Relaxed structures: In2AlGaO6

In In2AlGaO6, a fraction x of the In atoms was replaced by Sc. Every composition used one cell of 10 atoms with 2 of these sites, and the atoms and the lattice relaxed.

In2AlGaO6 (R3), relaxed in rSCAN (VASP):
{"group": "R3", "cell": {"a": 5.197, "c": 13.569}, "sites": [["Al", "3a", 0, 0, 0.6492], ["Ga", "3a", 0, 0, 0.1467], ["In", "3a", 0, 0, 0.3657], ["In", "3a", 0, 0, 0.8677], ["O", "9b", 0.0057, 0.3906, 0.9133], ["O", "9b", 0.0213, 0.6232, 0.4103]]}

In2AlGaO6 (R3), relaxed in PBE (CP2K):
{"group": "R3", "cell": {"a": 5.282, "c": 13.799}, "sites": [["Al", "3a", 0, 0, 0.649], ["Ga", "3a", 0, 0, 0.1453], ["In", "3a", 0, 0, 0.3649], ["In", "3a", 0, 0, 0.868], ["O", "9b", 0.0055, 0.3904, 0.9138], ["O", "9b", 0.0228, 0.6243, 0.4105]]}

ScInAlGaO6 (R3), relaxed in PBEsol (VASP):
{"group": "R3", "cell": {"a": 5.167, "c": 13.542}, "sites": [["Al", "3a", 0, 0, 0.6479], ["Ga", "3a", 0, 0, 0.1471], ["In", "3a", 0, 0, 0.3646], ["O", "9b", 0.0058, 0.3806, 0.9131], ["O", "9b", 0.0263, 0.626, 0.4124], ["Sc", "3a", 0, 0, 0.8639]]}

ScInAlGaO6 (R3), relaxed in rSCAN (VASP):
{"group": "R3", "cell": {"a": 5.161, "c": 13.528}, "sites": [["Al", "3a", 0, 0, 0.648], ["Ga", "3a", 0, 0, 0.1479], ["In", "3a", 0, 0, 0.365], ["O", "9b", 0.0051, 0.382, 0.9132], ["O", "9b", 0.0252, 0.6251, 0.412], ["Sc", "3a", 0, 0, 0.8635]]}

Sc2AlGaO6 (R3), relaxed in PBEsol (VASP):
{"group": "R3", "cell": {"a": 5.123, "c": 13.468}, "sites": [["Al", "3a", 0, 0, 0.6492], ["Ga", "3a", 0, 0, 0.1452], ["O", "9b", 0.0102, 0.383, 0.9151], ["O", "9b", 0.0262, 0.6361, 0.4121], ["Sc", "3a", 0, 0, 0.3603], ["Sc", "3a", 0, 0, 0.8635]]}

Sc2AlGaO6 (R3), relaxed in rSCAN (VASP):
{"group": "R3", "cell": {"a": 5.122, "c": 13.465}, "sites": [["Al", "3a", 0, 0, 0.3507], ["Ga", "3a", 0, 0, 0.8543], ["O", "9b", 0.0509, 0.3422, 0.4183], ["O", "9b", 0.0581, 0.6994, 0.9214], ["Sc", "3a", 0, 0, 0.1364], ["Sc", "3a", 0, 0, 0.6394]]}
